SnHf2SiO8 (Pmmn)

This crystal was derived from SnGe2SiO8 (Immm; itself made from SiO2 by substitution) by replacing Ge by Hf, then rearranging the Si and Hf atoms into a pattern of space group Pmmn.

We optimised the atoms and lattice with plane-wave PBEsol in VASP, keeping the symmetry. We then ran the hybrid HSE06@PBE (GPAW) on the result. For comparison we relaxed it with the machine-learned potential SevenNet-l3i5.

Computing times, on virtual CPUs of a shared server
Method | k-points | One run
PBEsol (VASP) | 4×4×4 | not given
mBJ (VASP) | 4×4×4 | not given
HSE06@PBE (GPAW) | 2×2×2 | 5.2 min on 6 CPUs
SevenNet-l3i5 | n/a | 1.6 s on 1 CPU
One run is the wall time to compute the 24-atom cell from scratch, at fixed geometry with those k-points, plus any analysis of its bands, orbitals and charges, which differs between methods.

The crystal is orthorhombic (Pmmn). Its primitive cell in POSCAR format:
SnHf2SiO8
1.0
0 0 -6.172
0 -6.5964 0
-6.5462 0 0
O Hf Si Sn
16 4 2 2
Direct
0.7425 0.2779 0
0.2549 0.8082 0.5
0.9682 0 0.8155
0.5318 0.5 0.3155
0.7425 0.7221 0
0.2549 0.1918 0.5
0.9682 0 0.1845
0.5318 0.5 0.6845
0.7575 0.7779 0.5
0.2451 0.3082 0
0.9748 0.5 0.3169
0.5252 0 0.8169
0.7575 0.2221 0.5
0.2451 0.6918 0
0.5252 0 0.1831
0.9748 0.5 0.6831
0.9903 0 0.5
0.5097 0.5 0
0.2546 0.5 0.5
0.2454 0 0
0.7509 0 0
0.7491 0.5 0.5
0.9843 0.5 0
0.5157 0 0.5

Method | Band gap (eV) | Formation energy (eV/atom) | Volume per atom (Å³) | Bulk modulus (GPa)
PBEsol | 2.73 | −2.866 | 11.10 | n/a
HSE06@PBE | 4.63 | n/a | n/a | n/a
SevenNet-l3i5 | n/a | −2.732 | 11.41 | 211

In PBEsol the gap is direct in this ordered cell; the valence edge is mainly O p; the conduction edge is mainly Sn s and O s.

At 0 K, SevenNet-l3i5 finds no imaginary vibration at the zone centre. In PBEsol another ordering, of space group Immm, lies 8 meV/atom lower.